Relaxed structures: ScHfTi2N4

In ScHfTi2N4, every Sc atom was replaced by Al, Y, In or Lu. Each began in the structure of ScHfTi2N4, and the atoms and the lattice relaxed within its symmetry.

ScHfTi2N4 (P2/m), relaxed in PBEsol (VASP):
{"group": "P2/m", "cell": {"a": 5.314, "b": 3.074, "c": 5.32, "beta": 109.46}, "sites": [["Hf", "1f", 0, 0.5, 0.5], ["N", "2m", 0.2599, 0, 0.7522], ["N", "2n", 0.2614, 0.5, 0.2552], ["Sc", "1a", 0, 0, 0], ["Ti", "1e", 0.5, 0.5, 0], ["Ti", "1g", 0.5, 0, 0.5]]}

AlHfTi2N4 (P2/m), relaxed in PBEsol (VASP):
{"group": "P2/m", "cell": {"a": 5.226, "b": 2.999, "c": 5.246, "beta": 109.28}, "sites": [["Al", "1a", 0, 0, 0], ["Hf", "1e", 0.5, 0.5, 0], ["N", "2m", 0.2347, 0, 0.7495], ["N", "2n", 0.2309, 0.5, 0.2386], ["Ti", "1f", 0, 0.5, 0.5], ["Ti", "1g", 0.5, 0, 0.5]]}

YHfTi2N4 (P2/m), relaxed in PBEsol (VASP):
{"group": "P2/m", "cell": {"a": 5.413, "b": 3.132, "c": 5.457, "beta": 109.39}, "sites": [["Hf", "1f", 0, 0.5, 0.5], ["N", "2m", 0.2644, 0, 0.7434], ["N", "2n", 0.2731, 0.5, 0.2699], ["Ti", "1e", 0.5, 0.5, 0], ["Ti", "1g", 0.5, 0, 0.5], ["Y", "1a", 0, 0, 0]]}

InHfTi2N4 (P2/m), relaxed in PBEsol (VASP):
{"group": "P2/m", "cell": {"a": 5.388, "b": 3.104, "c": 5.43, "beta": 109.66}, "sites": [["Hf", "1e", 0.5, 0.5, 0], ["In", "1a", 0, 0, 0], ["N", "2m", 0.2509, 0, 0.7387], ["N", "2n", 0.2584, 0.5, 0.2634], ["Ti", "1f", 0, 0.5, 0.5], ["Ti", "1g", 0.5, 0, 0.5]]}

LuHfTi2N4 (P2/m), relaxed in PBEsol (VASP):
{"group": "P2/m", "cell": {"a": 5.374, "b": 3.114, "c": 5.403, "beta": 109.48}, "sites": [["Hf", "1f", 0, 0.5, 0.5], ["Lu", "1a", 0, 0, 0], ["N", "2m", 0.2625, 0, 0.7471], ["N", "2n", 0.268, 0.5, 0.2634], ["Ti", "1e", 0.5, 0.5, 0], ["Ti", "1g", 0.5, 0, 0.5]]}

AlHfTi2N4 (P2/m), held on the lattice of ScHfTi2N4, relaxed in r2SCAN (VASP):
{"group": "P2/m", "cell": {"a": 5.351, "b": 3.098, "c": 5.361, "beta": 109.46}, "sites": [["Al", "1a", 0, 0, 0], ["Hf", "1f", 0, 0.5, 0.5], ["N", "2m", 0.2459, 0, 0.7636], ["N", "2n", 0.2367, 0.5, 0.2313], ["Ti", "1e", 0.5, 0.5, 0], ["Ti", "1g", 0.5, 0, 0.5]]}

AlHfTi2N4 (P2/m), held on the lattice of ScHfTi2N4, relaxed in PBEsol (VASP):
{"group": "P2/m", "cell": {"a": 5.314, "b": 3.074, "c": 5.32, "beta": 109.46}, "sites": [["Al", "1a", 0, 0, 0], ["Hf", "1f", 0, 0.5, 0.5], ["N", "2m", 0.249, 0, 0.7638], ["N", "2n", 0.2387, 0.5, 0.232], ["Ti", "1e", 0.5, 0.5, 0], ["Ti", "1g", 0.5, 0, 0.5]]}
